Relaxed structures: Li2Si

One point defect at a time was put into Li2Si: Li vacancy (13-fold site); Li vacancy (11-fold site); Si vacancy. The perfect cell has 24 atoms. Its lattice was held, and the atoms relaxed.

A neutral Li vacancy (13-fold site) in Li2Si (R-3m), 24-atom cell, relaxed in r2SCAN (VASP):
{"group": "R3m", "cell": {"a": 8.666, "c": 18.452}, "sites": [["Li", "3a", 0, 0, 0.1498], ["Li", "3a", 0, 0, 0.2964], ["Li", "3a", 0, 0, 0.7151], ["Li", "9b", 0.0031, 0.5015, 0.2951], ["Li", "9b", 0.0042, 0.5021, 0.7034], ["Li", "9b", 0.167, 0.334, 0.185], ["Li", "9b", 0.1767, 0.3534, 0.4808], ["Si", "3a", 0, 0, 0.4403], ["Si", "3a", 0, 0, 0.5621], ["Si", "9b", 0.0064, 0.5032, 0.5585], ["Si", "9b", 0.1731, 0.3462, 0.7709]]}

A neutral Li vacancy (11-fold site) in Li2Si (R-3m), 24-atom cell, relaxed in r2SCAN (VASP):
{"group": "R3m", "cell": {"a": 8.666, "c": 18.452}, "sites": [["Li", "3a", 0, 0, 0.1558], ["Li", "3a", 0, 0, 0.7044], ["Li", "3a", 0, 0, 0.8478], ["Li", "9b", 0.1671, 0.3342, 0.1894], ["Li", "9b", 0.1682, 0.3363, 0.4794], ["Li", "9b", 0.174, 0.3481, 0.6299], ["Li", "9b", 0.1884, 0.3768, 0.0324], ["Si", "3a", 0, 0, 0.4466], ["Si", "3a", 0, 0, 0.5674], ["Si", "9b", 0.0096, 0.5048, 0.5588], ["Si", "9b", 0.1685, 0.3371, 0.7711]]}

A neutral Li vacancy (11-fold site) in Li2Si (R-3m), 24-atom cell, relaxed in PBEsol (VASP):
{"group": "R3m", "cell": {"a": 8.609, "c": 18.355}, "sites": [["Li", "3a", 0, 0, 0.1618], ["Li", "3a", 0, 0, 0.7051], ["Li", "3a", 0, 0, 0.8484], ["Li", "9b", 0.1681, 0.3361, 0.4789], ["Li", "9b", 0.1682, 0.3363, 0.1885], ["Li", "9b", 0.1725, 0.345, 0.6291], ["Li", "9b", 0.1871, 0.3743, 0.0326], ["Si", "3a", 0, 0, 0.4456], ["Si", "3a", 0, 0, 0.5679], ["Si", "9b", 0.0087, 0.5044, 0.5593], ["Si", "9b", 0.1707, 0.3414, 0.7704]]}

A neutral Si vacancy in Li2Si (R-3m), 24-atom cell, relaxed in r2SCAN (VASP) (doubtful: the result may have an error that comes from the set-up or the analysis):
{"group": "R3m", "cell": {"a": 8.666, "c": 18.452}, "sites": [["Li", "3a", 0, 0, 0.1963], ["Li", "3a", 0, 0, 0.344], ["Li", "3a", 0, 0, 0.6399], ["Li", "3a", 0, 0, 0.7912], ["Li", "9b", 0.1682, 0.3364, 0.9714], ["Li", "9b", 0.1787, 0.3573, 0.6961], ["Li", "9b", 0.1836, 0.3673, 0.545], ["Li", "9b", 0.2058, 0.4116, 0.1324], ["Si", "3a", 0, 0, 0.9568], ["Si", "9b", 0.0026, 0.5013, 0.9342], ["Si", "9b", 0.1671, 0.3342, 0.3909]]}
